Monoclinic La2BrCl5 from first principles

La2BrCl5 was built from LaCl3 (P63/m) by replacing 16.7% of the Cl by Br in an ordered pattern.

How was it computed?
PBEsol: plane-wave DFT, gave the structure

Computing times, on virtual CPUs of a shared Intel Xeon (Granite Rapids) server
Method | k-points | One run
PBEsol | 4×4×6 | 96 s on 1 CPU
One run is the wall time to compute the 8-atom cell from scratch, at fixed geometry with those k-points, plus any analysis of its bands, orbitals and charges, which differs between methods.

The formation energy's elemental references include the Br2 molecule.

What does the calculation predict?
Band gap (eV): PBEsol gives 3.65
Formation energy (eV/atom): PBEsol gives −2.459
Volume per atom (Å³): PBEsol gives 26.53
Mean static permittivity: PBEsol gives 9.3
Bulk modulus (GPa): PBEsol gives 35
Long-wavelength refractive index: PBEsol gives 2.01
Shear modulus (GPa): PBEsol gives 18
Debye temperature from elasticity (K): PBEsol gives 232

In PBEsol the gap is nearly direct; the valence edge is mainly Cl p and Br p; the conduction edge is mainly La f.

What is known of its stability?
At 0 K, PBEsol finds no imaginary vibration at the zone centre. Its PBEsol energy of mixing from LaCl3 and LaBr3 in the P63/m structure is +3 meV/atom.

Where are the atoms?
The crystal is monoclinic, Pm (No. 6), with a = 7.407 Å, b = 4.336 Å, c = 7.536 Å, β = 118.7°. Its sites are Br 1a (0.718, 0, 0.080); Cl 1b (0.601, 1/2, 0.687), 1b (0.305, 1/2, 0.918), 1a (0.388, 0, 0.304), 1a (0.907, 0, 0.608), 1b (0.090, 1/2, 0.401); La 1a (0.328, 0, 0.667), 1b (0.664, 1/2, 0.335).